Relaxed structures: PtNi3

In PtNi3, one Pt atom in 8 was replaced by Zn or Ag. All runs used one cell of 32 atoms, in which the atoms and the lattice relaxed.

Zn substituting for Pt in PtNi3 (Pm-3m), 1 in 8, spin-polarized, relaxed in PBE (VASP):
{"group": "Pm-3m", "cell": {"a": 7.288}, "sites": [["Ni", "12i", 0, 0.2486, 0.2486], ["Ni", "12j", 0.2497, 0.2497, 0.5], ["Pt", "1b", 0.5, 0.5, 0.5], ["Pt", "3c", 0, 0.5, 0.5], ["Pt", "3d", 0, 0, 0.5], ["Zn", "1a", 0, 0, 0]]}

Ag substituting for Pt in PtNi3 (Pm-3m), 1 in 8, spin-polarized, relaxed in PBE (VASP):
{"group": "Pm-3m", "cell": {"a": 7.314}, "sites": [["Ag", "1a", 0, 0, 0], ["Ni", "12i", 0, 0.2525, 0.2525], ["Ni", "12j", 0.2502, 0.2502, 0.5], ["Pt", "1b", 0.5, 0.5, 0.5], ["Pt", "3c", 0, 0.5, 0.5], ["Pt", "3d", 0, 0, 0.5]]}
